Relaxed structures: Ta3VO10

Hydrostatic pressure was applied to Ta3VO10. The atoms and the lattice relaxed at each pressure.

Ta3VO10 (Pm), at 2.5 GPa, relaxed in PBEsol (VASP):
{"group": "Pm", "cell": {"a": 3.863, "b": 3.774, "c": 12.664, "beta": 90.38}, "sites": [["O", "1a", 0.0044, 0, 0.3113], ["O", "1a", 0.007, 0, 0.6956], ["O", "1a", 0.4984, 0, 0.8492], ["O", "1a", 0.5049, 0, 0.1374], ["O", "1a", 0.9982, 0, 0.9884], ["O", "1b", 0.0032, 0.5, 0.1809], ["O", "1b", 0.0081, 0.5, 0.5046], ["O", "1b", 0.5028, 0.5, 0.3495], ["O", "1b", 0.5199, 0.5, 0.6522], ["O", "1b", 0.9913, 0.5, 0.8241], ["Ta", "1a", 0.01, 0, 0.14], ["Ta", "1b", 0.0392, 0.5, 0.6568], ["Ta", "1b", 0.9987, 0.5, 0.3567], ["V", "1a", 0.914, 0, 0.8533]]}

Ta3VO10 (Pm), at 5 GPa, relaxed in PBEsol (VASP):
{"group": "Pm", "cell": {"a": 3.849, "b": 3.758, "c": 12.619, "beta": 90.37}, "sites": [["O", "1a", 0.0048, 0, 0.3113], ["O", "1a", 0.0071, 0, 0.6958], ["O", "1a", 0.4953, 0, 0.849], ["O", "1a", 0.5046, 0, 0.137], ["O", "1a", 0.9981, 0, 0.9882], ["O", "1b", 0.0035, 0.5, 0.1811], ["O", "1b", 0.009, 0.5, 0.5049], ["O", "1b", 0.5039, 0.5, 0.3493], ["O", "1b", 0.5216, 0.5, 0.652], ["O", "1b", 0.9905, 0.5, 0.8246], ["Ta", "1a", 0.0081, 0, 0.1398], ["Ta", "1b", 0.0012, 0.5, 0.3568], ["Ta", "1b", 0.0399, 0.5, 0.657], ["V", "1a", 0.9125, 0, 0.8532]]}

Ta3VO10 (Pm), at 10 GPa, relaxed in PBEsol (VASP):
{"group": "Pm", "cell": {"a": 3.824, "b": 3.729, "c": 12.526, "beta": 90.41}, "sites": [["O", "1a", 0.0054, 0, 0.3114], ["O", "1a", 0.0066, 0, 0.6961], ["O", "1a", 0.4891, 0, 0.8487], ["O", "1a", 0.5054, 0, 0.1361], ["O", "1a", 0.9979, 0, 0.988], ["O", "1b", 0.0041, 0.5, 0.1814], ["O", "1b", 0.0103, 0.5, 0.5053], ["O", "1b", 0.5044, 0.5, 0.3484], ["O", "1b", 0.5251, 0.5, 0.6514], ["O", "1b", 0.9889, 0.5, 0.8257], ["Ta", "1a", 0.0087, 0, 0.1397], ["Ta", "1b", 0.0021, 0.5, 0.3571], ["Ta", "1b", 0.043, 0.5, 0.6575], ["V", "1a", 0.909, 0, 0.8531]]}
